ZrC2O6 (C222)

This crystal was derived from GeSi2O6 (C222; itself made from SiO2 by substitution) by replacing Ge by Zr, then replacing Si by C.

PBEsol: plane-wave DFT (VASP), gave the structure
HSE06@PBE: hybrid DFT (GPAW), at the PBEsol geometry
MACE-MPA-0: machine-learned potential, relaxed for itself
r2SCAN: meta-GGA DFT (GPAW), at the PBEsol geometry

Computing times, on virtual CPUs of a shared server
Method | k-points | One run
PBEsol (VASP) | 5×5×4 | not given
r2SCAN (GPAW) | 5×5×4 | 9.9 min on 2 CPUs
HSE06@PBE (GPAW) | 3×3×2 | 81 s on 2 CPUs
MACE-MPA-0 | n/a | under 1 s on 1 CPU
One run is the wall time to compute the 9-atom cell from scratch, at fixed geometry with those k-points, plus any analysis of its bands, orbitals and charges, which differs between methods.

A machine-learned potential finds that this structure, once disturbed, distorts and gains at least 178 meV per atom. The formation energy's elemental references include diamond-cubic C.

The crystal is orthorhombic (C222). Its primitive cell in extended XYZ format, in Å:
9
Lattice="3.2155 4.0638 0 -5.172 -0.3231 0 0 0 5.5778" pbc="T T T"
O -3.581 0.509 2.789
O 0.49 1.889 4.313
O -0.125 3.065 1.264
O 1.625 3.232 2.789
O -2.446 1.851 4.313
O -1.831 0.675 1.264
C 1.608 2.032 3.554
C -2.586 -0.162 2.024
Zr -0.978 1.87 0

Zr has 4 O at 1.94 Å; C has 4 O at 1.36 to 1.42 Å.

At 0 K, PBEsol finds it unstable, with imaginary vibration at the zone centre (down to 61i cm⁻¹).

Band gap (eV): PBEsol gives 2.80, HSE06@PBE gives 4.65, r2SCAN gives 3.24
Formation energy (eV/atom): PBEsol gives −1.695, MACE-MPA-0 gives −1.706
Volume per atom (Å³): PBEsol gives 12.38, MACE-MPA-0 gives 12.63
Harmonic-mean hole mass (m_e): PBEsol gives 2.17

In PBEsol the gap is indirect; the valence edge is mainly O p.